InGaAl2O6 (R3)

The starting structure is that of Al2O3 (R-3c), with 1/4 of the Al replaced by In and 1/4 of the Al replaced by Ga in one ordered arrangement.

We optimised the atoms and lattice with plane-wave PBEsol in VASP, keeping the symmetry. We then ran the hybrid PBE0@PBE (GPAW) on the result. For comparison we relaxed it with the machine-learned potential MACE-MPA-0+D3(BJ).

Computing times, on virtual CPUs of a shared server
Method | k-points | One run
PBEsol (VASP) | 6×6×6 | not given
revTPSS (VASP) | 6×6×6 | not given
PBE0@PBE (GPAW) | 3×3×3 | 90 s on 2 CPUs
MACE-MPA-0+D3(BJ) | n/a | under 1 s on 1 CPU
One run is the wall time to compute the 10-atom cell from scratch, at fixed geometry with those k-points, plus any analysis of its bands, orbitals and charges, which differs between methods.

The PBE0@PBE k-mesh misses a band edge, which was reached by a step of 0.11 eV along the PBEsol bands.

The crystal is trigonal, R3 (No. 146, hexagonal axes), with a = 5.021 Å, c = 13.340 Å. Its sites are O 9b (0.3227, 0.2979, 0.2563), 9b (0.4038, 0.0188, 0.0856); Al 3a (0, 0, 0.3484), 3a (0, 0, 0.8525); Ga 3a (0, 0, 0.6423); In 3a (0, 0, 0.1310). Al has 6 O at 1.87 to 1.99 Å; In has 6 O at 2.07 to 2.29 Å; Ga has 6 O at 1.96 to 2.07 Å.

At 0 K, MACE-MPA-0+D3(BJ) finds no imaginary vibration in a supercell of 80 atoms.

Property | Method and value
Band gap (eV) | PBEsol gives 3.04, PBE0@PBE gives 5.51
Formation energy (eV/atom) | PBEsol gives −2.440, MACE-MPA-0+D3(BJ) gives −2.560
Volume per atom (Å³) | PBEsol gives 9.71, MACE-MPA-0+D3(BJ) gives 9.78
Bulk modulus (GPa) | MACE-MPA-0+D3(BJ) gives 201
Harmonic-mean electron mass (m_e) | PBEsol gives 0.307

In PBEsol the gap is nearly direct; the valence edge is mainly O p.